Relaxed structures: KUF6

In KUF6, every U atom was replaced by Sb or Bi. Each began in the structure of KUF6, and the atoms and the lattice relaxed within its symmetry.

KUF6 (R-3), spin-polarized, relaxed in N12 (VASP):
{"group": "R-3", "cell": {"a": 7.652, "c": 8.095}, "sites": [["F", "18f", 0.0641, 0.8242, 0.1541], ["K", "3b", 0, 0, 0.5], ["U", "3a", 0, 0, 0]]}

KUF6 (R-3), spin-polarized, relaxed in BLYP+U (VASP):
{"group": "R-3", "cell": {"a": 7.862, "c": 8.673}, "sites": [["F", "18f", 0.0715, 0.8272, 0.1469], ["K", "3b", 0, 0, 0.5], ["U", "3a", 0, 0, 0]]}

KUF6 (R-3), spin-polarized, relaxed in r2SCAN (VASP):
{"group": "R-3", "cell": {"a": 7.514, "c": 7.699}, "sites": [["F", "18f", 0.052, 0.8125, 0.1665], ["K", "3b", 0, 0, 0.5], ["U", "3a", 0, 0, 0]]}

KUF6 (R-3), spin-polarized, relaxed in HISS (our DFT code):
{"group": "R-3", "cell": {"a": 7.69, "c": 8.177}, "sites": [["F", "18f", 0.0625, 0.8241, 0.1525], ["K", "3b", 0, 0, 0.5], ["U", "3a", 0, 0, 0]]}

KSbF6 (R-3), relaxed in N12 (VASP):
{"group": "R-3", "cell": {"a": 7.552, "c": 7.654}, "sites": [["F", "18f", 0.0784, 0.85, 0.146], ["K", "3b", 0, 0, 0.5], ["Sb", "3a", 0, 0, 0]]}

KSbF6 (R-3), relaxed in BLYP+U (VASP):
{"group": "R-3", "cell": {"a": 7.764, "c": 7.94}, "sites": [["F", "18f", 0.0888, 0.8588, 0.1442], ["K", "3b", 0, 0, 0.5], ["Sb", "3a", 0, 0, 0]]}

KSbF6 (R-3), relaxed in r2SCAN (VASP):
{"group": "R-3", "cell": {"a": 7.405, "c": 7.403}, "sites": [["F", "18f", 0.0618, 0.832, 0.1524], ["K", "3b", 0, 0, 0.5], ["Sb", "3a", 0, 0, 0]]}

KSbF6 (R-3), relaxed in HISS (our DFT code):
{"group": "R-3", "cell": {"a": 7.588, "c": 7.715}, "sites": [["F", "18f", 0.0767, 0.8501, 0.1438], ["K", "3b", 0, 0, 0.5], ["Sb", "3a", 0, 0, 0]]}

KSbF6 (R-3), relaxed in HSE06 (our DFT code):
{"group": "R-3", "cell": {"a": 7.647, "c": 7.737}, "sites": [["F", "18f", 0.081, 0.854, 0.1445], ["K", "3b", 0, 0, 0.5], ["Sb", "3a", 0, 0, 0]]}

KBiF6 (R-3), relaxed in N12 (VASP):
{"group": "R-3", "cell": {"a": 7.644, "c": 7.791}, "sites": [["Bi", "3a", 0, 0, 0], ["F", "18f", 0.0668, 0.8321, 0.1551], ["K", "3b", 0, 0, 0.5]]}

KBiF6 (R-3), relaxed in BLYP+U (VASP):
{"group": "R-3", "cell": {"a": 7.866, "c": 8.076}, "sites": [["Bi", "3a", 0, 0, 0], ["F", "18f", 0.0739, 0.8378, 0.1532], ["K", "3b", 0, 0, 0.5]]}

KBiF6 (R-3), relaxed in r2SCAN (VASP):
{"group": "R-3", "cell": {"a": 7.5, "c": 7.518}, "sites": [["Bi", "3a", 0, 0, 0], ["F", "18f", 0.0564, 0.8203, 0.1627], ["K", "3b", 0, 0, 0.5]]}

KBiF6 (R-3), relaxed in HISS (our DFT code):
{"group": "R-3", "cell": {"a": 7.664, "c": 7.851}, "sites": [["Bi", "3a", 0, 0, 0], ["F", "18f", 0.0678, 0.8359, 0.1504], ["K", "3b", 0, 0, 0.5]]}

KBiF6 (R-3), relaxed in HSE06 (our DFT code):
{"group": "R-3", "cell": {"a": 7.721, "c": 7.88}, "sites": [["Bi", "3a", 0, 0, 0], ["F", "18f", 0.0696, 0.8373, 0.1515], ["K", "3b", 0, 0, 0.5]]}

KSbF6 (R-3), held on the lattice of KUF6, relaxed in PBEsol (our DFT code):
{"group": "R-3", "cell": {"a": 7.652, "c": 7.963}, "sites": [["F", "18f", 0.0819, 0.8527, 0.1416], ["K", "3b", 0, 0, 0.5], ["Sb", "3a", 0, 0, 0]]}

KSbF6 (R-3), held on the lattice of KUF6, relaxed in r2SCAN (VASP):
{"group": "R-3", "cell": {"a": 7.514, "c": 7.699}, "sites": [["F", "18f", 0.0668, 0.8382, 0.1461], ["K", "3b", 0, 0, 0.5], ["Sb", "3a", 0, 0, 0]]}

KSbF6 (R-3), held on the lattice of KUF6, relaxed in HISS (our DFT code):
{"group": "R-3", "cell": {"a": 7.69, "c": 8.177}, "sites": [["F", "18f", 0.0875, 0.861, 0.135], ["K", "3b", 0, 0, 0.5], ["Sb", "3a", 0, 0, 0]]}

KSbF6 (R-3), held on the lattice of KUF6, relaxed in HSE06 (our DFT code):
{"group": "R-3", "cell": {"a": 7.743, "c": 8.229}, "sites": [["F", "18f", 0.1046, 0.8767, 0.1351], ["K", "3b", 0, 0, 0.5], ["Sb", "3a", 0, 0, 0]]}
